Relaxed structures: Sn2Ge2SSe3

A uniaxial stress strained Sn2Ge2SSe3 along [11-20]. Positive strain is tensile. The atoms and the rest of the lattice relaxed, so that the only stress is the imposed one.

Sn2Ge2SSe3 (R3m), relaxed in PBEsol (our DFT code) (doubtful: it relaxed to a cell whose proportions differ from the given one's by over 8%):
{"group": "R3m", "cell": {"a": 4.016, "c": 40.146}, "sites": [["Ge", "3a", 0, 0, 0.4974], ["Ge", "3a", 0, 0, 0.7518], ["S", "3a", 0, 0, 0.8715], ["Se", "3a", 0, 0, 0.1288], ["Se", "3a", 0, 0, 0.3832], ["Se", "3a", 0, 0, 0.6251], ["Sn", "3a", 0, 0, 0], ["Sn", "3a", 0, 0, 0.2422]]}

Sn2Ge2SSe3 (R3m), relaxed in r2SCAN+rVV10 (VASP):
{"group": "R3m", "cell": {"a": 4.024, "c": 41.587}, "sites": [["Ge", "3a", 0, 0, 0.2501], ["Ge", "3a", 0, 0, 0.5043], ["S", "3a", 0, 0, 0.1262], ["Se", "3a", 0, 0, 0.3732], ["Se", "3a", 0, 0, 0.6159], ["Se", "3a", 0, 0, 0.8699], ["Sn", "3a", 0, 0, 0.0016], ["Sn", "3a", 0, 0, 0.7588]]}

Sn2Ge2SSe3 (R3m), relaxed in HSE06 (our DFT code):
{"group": "R3m", "cell": {"a": 4.025, "c": 42.706}, "sites": [["Ge", "3a", 0, 0, 0.2506], ["Ge", "3a", 0, 0, 0.5051], ["S", "3a", 0, 0, 0.1257], ["Se", "3a", 0, 0, 0.3723], ["Se", "3a", 0, 0, 0.6149], ["Se", "3a", 0, 0, 0.8694], ["Sn", "3a", 0, 0, 0.0024], ["Sn", "3a", 0, 0, 0.7597]]}

Sn2Ge2SSe3 (R3m), -1.5% uniaxial strain along [11-20], relaxed in r2SCAN (our DFT code):
{"group": "Cm", "cell": {"a": 6.987, "b": 3.957, "c": 14.894, "beta": 99.82}, "sites": [["Ge", "2a", 0.2522, 0.5, 0.2469], ["Ge", "2a", 0.4972, 0, 0.4825], ["S", "2a", 0.3727, 0.5, 0.6244], ["Se", "2a", 0.1257, 0.5, 0.8852], ["Se", "2a", 0.1299, 0, 0.3932], ["Se", "2a", 0.3849, 0, 0.1575], ["Sn", "2a", 0.2406, 0, 0.7191], ["Sn", "2a", 0.4968, 0.5, 0.9912]]}

Sn2Ge2SSe3 (R3m), -1.5% uniaxial strain along [11-20], relaxed in PBEsol (our DFT code) (doubtful: it relaxed to a cell whose proportions differ from the given one's by over 8%):
{"group": "Cm", "cell": {"a": 6.99, "b": 3.956, "c": 13.701, "beta": 100.59}, "sites": [["Ge", "2a", 0.0046, 0.5, 0.492], ["Ge", "2a", 0.2581, 0.5, 0.2554], ["S", "2a", 0.3663, 0.5, 0.6146], ["Se", "2a", 0.1208, 0.5, 0.8754], ["Se", "2a", 0.1255, 0, 0.3865], ["Se", "2a", 0.3799, 0, 0.1498], ["Sn", "2a", 0.0012, 0, 0.9999], ["Sn", "2a", 0.2436, 0, 0.7264]]}

Sn2Ge2SSe3 (R3m), -1.5% uniaxial strain along [11-20], relaxed in HSE06 (our DFT code):
{"group": "Cm", "cell": {"a": 7.005, "b": 3.965, "c": 14.582, "beta": 99.97}, "sites": [["Ge", "2a", 0.2523, 0.5, 0.2482], ["Ge", "2a", 0.4979, 0, 0.4843], ["S", "2a", 0.3722, 0.5, 0.623], ["Se", "2a", 0.1255, 0.5, 0.8834], ["Se", "2a", 0.1293, 0, 0.3921], ["Se", "2a", 0.3838, 0, 0.156], ["Sn", "2a", 0.2414, 0, 0.7205], ["Sn", "2a", 0.4977, 0.5, 0.9925]]}

Sn2Ge2SSe3 (R3m), -0.75% uniaxial strain along [11-20], relaxed in r2SCAN (our DFT code):
{"group": "Cm", "cell": {"a": 6.974, "b": 3.988, "c": 14.785, "beta": 99.44}, "sites": [["Ge", "2a", 0.2506, 0.5, 0.247], ["Ge", "2a", 0.4957, 0, 0.4828], ["S", "2a", 0.3738, 0.5, 0.6243], ["Se", "2a", 0.127, 0.5, 0.8848], ["Se", "2a", 0.1305, 0, 0.3931], ["Se", "2a", 0.3852, 0, 0.1572], ["Sn", "2a", 0.2402, 0, 0.7194], ["Sn", "2a", 0.497, 0.5, 0.9914]]}

Sn2Ge2SSe3 (R3m), -0.75% uniaxial strain along [11-20], relaxed in PBEsol (our DFT code) (doubtful: it relaxed to a cell whose proportions differ from the given one's by over 8%):
{"group": "Cm", "cell": {"a": 6.973, "b": 3.986, "c": 13.642, "beta": 100.26}, "sites": [["Ge", "2a", 0.0024, 0.5, 0.492], ["Ge", "2a", 0.2561, 0.5, 0.2555], ["S", "2a", 0.3679, 0.5, 0.6146], ["Se", "2a", 0.1222, 0.5, 0.8753], ["Se", "2a", 0.1266, 0, 0.3865], ["Se", "2a", 0.381, 0, 0.1497], ["Sn", "2a", 0.0008, 0, 0], ["Sn", "2a", 0.2432, 0, 0.7265]]}

Sn2Ge2SSe3 (R3m), -0.75% uniaxial strain along [11-20], relaxed in HSE06 (our DFT code):
{"group": "Cm", "cell": {"a": 6.987, "b": 3.995, "c": 14.5, "beta": 99.6}, "sites": [["Ge", "2a", 0.2506, 0.5, 0.2483], ["Ge", "2a", 0.4962, 0, 0.4845], ["S", "2a", 0.3735, 0.5, 0.623], ["Se", "2a", 0.1267, 0.5, 0.8832], ["Se", "2a", 0.13, 0, 0.392], ["Se", "2a", 0.3844, 0, 0.1557], ["Sn", "2a", 0.2409, 0, 0.7207], ["Sn", "2a", 0.4977, 0.5, 0.9927]]}

Sn2Ge2SSe3 (R3m), +0.75% uniaxial strain along [11-20], relaxed in r2SCAN (our DFT code):
{"group": "Cm", "cell": {"a": 6.945, "b": 4.048, "c": 14.593, "beta": 98.77}, "sites": [["Ge", "2a", 0.248, 0.5, 0.2471], ["Ge", "2a", 0.4933, 0, 0.4833], ["S", "2a", 0.3755, 0.5, 0.6244], ["Se", "2a", 0.1289, 0.5, 0.8842], ["Se", "2a", 0.1315, 0, 0.3928], ["Se", "2a", 0.3862, 0, 0.1564], ["Sn", "2a", 0.2395, 0, 0.72], ["Sn", "2a", 0.4971, 0.5, 0.9918]]}

Sn2Ge2SSe3 (R3m), +0.75% uniaxial strain along [11-20], relaxed in PBEsol (our DFT code) (doubtful: it relaxed to a cell whose proportions differ from the given one's by over 8%):
{"group": "Cm", "cell": {"a": 6.944, "b": 4.046, "c": 13.524, "beta": 99.55}, "sites": [["Ge", "2a", 0.2502, 0.5, 0.2556], ["Ge", "2a", 0.4954, 0, 0.4922], ["S", "2a", 0.3728, 0.5, 0.6146], ["Se", "2a", 0.1263, 0.5, 0.8752], ["Se", "2a", 0.1298, 0, 0.3863], ["Se", "2a", 0.3842, 0, 0.1492], ["Sn", "2a", 0.2416, 0, 0.7267], ["Sn", "2a", 0.4997, 0.5, 0.0002]]}

Sn2Ge2SSe3 (R3m), +0.75% uniaxial strain along [11-20], relaxed in HSE06 (our DFT code):
{"group": "Cm", "cell": {"a": 6.958, "b": 4.055, "c": 14.351, "beta": 98.96}, "sites": [["Ge", "2a", 0.2483, 0.5, 0.2482], ["Ge", "2a", 0.4936, 0, 0.4848], ["S", "2a", 0.3752, 0.5, 0.623], ["Se", "2a", 0.1286, 0.5, 0.8829], ["Se", "2a", 0.1312, 0, 0.3918], ["Se", "2a", 0.3858, 0, 0.1551], ["Sn", "2a", 0.2398, 0, 0.7211], ["Sn", "2a", 0.4976, 0.5, 0.993]]}

Sn2Ge2SSe3 (R3m), +1.5% uniaxial strain along [11-20], relaxed in r2SCAN (our DFT code):
{"group": "Cm", "cell": {"a": 6.932, "b": 4.078, "c": 14.508, "beta": 98.47}, "sites": [["Ge", "2a", 0.2469, 0.5, 0.247], ["Ge", "2a", 0.4922, 0, 0.4835], ["S", "2a", 0.3761, 0.5, 0.6245], ["Se", "2a", 0.1297, 0.5, 0.8841], ["Se", "2a", 0.1321, 0, 0.3927], ["Se", "2a", 0.3868, 0, 0.156], ["Sn", "2a", 0.2391, 0, 0.7203], ["Sn", "2a", 0.4971, 0.5, 0.9919]]}

Sn2Ge2SSe3 (R3m), +1.5% uniaxial strain along [11-20], relaxed in PBEsol (our DFT code) (doubtful: it relaxed to a cell whose proportions differ from the given one's by over 8%):
{"group": "Cm", "cell": {"a": 6.937, "b": 4.076, "c": 13.464, "beta": 99.26}, "sites": [["Ge", "2a", 0.2467, 0.5, 0.2558], ["Ge", "2a", 0.4912, 0, 0.4926], ["S", "2a", 0.3758, 0.5, 0.6145], ["Se", "2a", 0.1289, 0.5, 0.875], ["Se", "2a", 0.1315, 0, 0.386], ["Se", "2a", 0.3859, 0, 0.1488], ["Sn", "2a", 0.2407, 0, 0.7269], ["Sn", "2a", 0.4993, 0.5, 0.0005]]}

Sn2Ge2SSe3 (R3m), +1.5% uniaxial strain along [11-20], relaxed in r2SCAN+rVV10 (VASP):
{"group": "Cm", "cell": {"a": 6.941, "b": 4.084, "c": 13.926, "beta": 98.85}, "sites": [["Ge", "2a", 0.2462, 0.5, 0.2498], ["Ge", "2a", 0.4919, 0, 0.4874], ["S", "2a", 0.3765, 0.5, 0.6215], ["Se", "2a", 0.1293, 0.5, 0.8801], ["Se", "2a", 0.1317, 0, 0.39], ["Se", "2a", 0.3856, 0, 0.1517], ["Sn", "2a", 0.2406, 0, 0.724], ["Sn", "2a", 0.4983, 0.5, 0.9955]]}

Sn2Ge2SSe3 (R3m), +1.5% uniaxial strain along [11-20], relaxed in HSE06 (our DFT code):
{"group": "Cm", "cell": {"a": 6.944, "b": 4.085, "c": 14.283, "beta": 98.67}, "sites": [["Ge", "2a", 0.2473, 0.5, 0.2482], ["Ge", "2a", 0.4924, 0, 0.4849], ["S", "2a", 0.3759, 0.5, 0.623], ["Se", "2a", 0.1295, 0.5, 0.8828], ["Se", "2a", 0.1317, 0, 0.3917], ["Se", "2a", 0.3864, 0, 0.1548], ["Sn", "2a", 0.2392, 0, 0.7213], ["Sn", "2a", 0.4976, 0.5, 0.9932]]}

Sn2Ge2SSe3 (R3m), +1.5% uniaxial strain along [11-20], other dimensions held, relaxed in r2SCAN (our DFT code):
{"group": "Cm", "cell": {"a": 6.959, "b": 4.078, "c": 14.685, "beta": 99.09}, "sites": [["Ge", "2a", 0.0048, 0.5, 0.5173], ["Ge", "2a", 0.2501, 0, 0.7536], ["S", "2a", 0.1263, 0, 0.3748], ["Se", "2a", 0.1138, 0.5, 0.8431], ["Se", "2a", 0.3687, 0.5, 0.6066], ["Se", "2a", 0.3726, 0, 0.1151], ["Sn", "2a", 0.0029, 0, 0.0089], ["Sn", "2a", 0.2608, 0.5, 0.2805]]}

Sn2Ge2SSe3 (R3m), +1.5% uniaxial strain along [11-20], other dimensions held, relaxed in PBEsol (our DFT code) (doubtful: it relaxed to a cell whose proportions differ from the given one's by over 8%):
{"group": "Cm", "cell": {"a": 6.956, "b": 4.076, "c": 13.582, "beta": 99.83}, "sites": [["Ge", "2a", 0.2456, 0, 0.7454], ["Ge", "2a", 0.4999, 0, 0.5086], ["S", "2a", 0.1308, 0, 0.3843], ["Se", "2a", 0.1173, 0.5, 0.8503], ["Se", "2a", 0.3721, 0.5, 0.613], ["Se", "2a", 0.3764, 0, 0.124], ["Sn", "2a", 0.2584, 0.5, 0.2739], ["Sn", "2a", 0.4995, 0.5, 0.0006]]}

Sn2Ge2SSe3 (R3m), +1.5% uniaxial strain along [11-20], other dimensions held, relaxed in HSE06 (our DFT code):
{"group": "Cm", "cell": {"a": 6.971, "b": 4.085, "c": 14.424, "beta": 99.27}, "sites": [["Ge", "2a", 0.0045, 0.5, 0.5158], ["Ge", "2a", 0.25, 0, 0.7524], ["S", "2a", 0.1266, 0, 0.3762], ["Se", "2a", 0.1145, 0.5, 0.8445], ["Se", "2a", 0.3693, 0.5, 0.6078], ["Se", "2a", 0.3727, 0, 0.1165], ["Sn", "2a", 0.002, 0, 0.0076], ["Sn", "2a", 0.2604, 0.5, 0.2793]]}
